Crystal record: AuCuNiSn (Pmm2)

This crystal was derived from AgCuNiSn (Pmm2; itself made from Ag3Sn by substitution) by replacing Ag by Au.

Method
Structure relaxed by PBEsol in the program VASP. Relaxed separately: the machine-learned potential PET-OMat-S and r2SCAN (GPAW).

Computing times, on virtual CPUs of a shared server
Method | k-points | One run
PBEsol (VASP) | 9×7×8 | not given
r2SCAN (GPAW) | 9×7×8 | 8.7 min on 8 CPUs
PET-OMat-S | n/a | under 1 s on 1 CPU
One run is the wall time to compute the 8-atom cell from scratch, at fixed geometry with those k-points, plus any analysis of its bands, orbitals and charges, which differs between methods.

The density of states is a broadened average over interpolated bands, and can be 20% or more from the value at the Fermi level itself. The properties listed below are for a state with no moment on Ni.

Structure
The crystal is orthorhombic (Pmm2). Its primitive cell in extended XYZ format, in Å:
8
Lattice="4.3305 0 0 0 5.4913 0 0 0 5.036" pbc="T T T"
Ni 2.165 0 3.218
Ni 0 2.746 1.663
Cu 2.165 1.375 0.827
Cu 2.165 4.117 0.827
Au 0 1.376 4.332
Au 0 4.115 4.332
Sn 0 0 1.784
Sn 2.165 2.746 3.159

Properties
Property | Method and value
Formation energy (eV/atom) | PBEsol gives −0.059, PET-OMat-S gives −0.030
Volume per atom (Å³) | PBEsol gives 14.97, PET-OMat-S gives 15.66, r2SCAN gives 15.32
Bulk modulus (GPa) | PET-OMat-S gives 117
Density of states at E_F (states/eV per atom) | PBEsol gives 0.42, r2SCAN gives 0.41

It has no band gap in PBEsol.

Stability
At 0 K, PET-OMat-S finds a vibration that is very soft or unstable.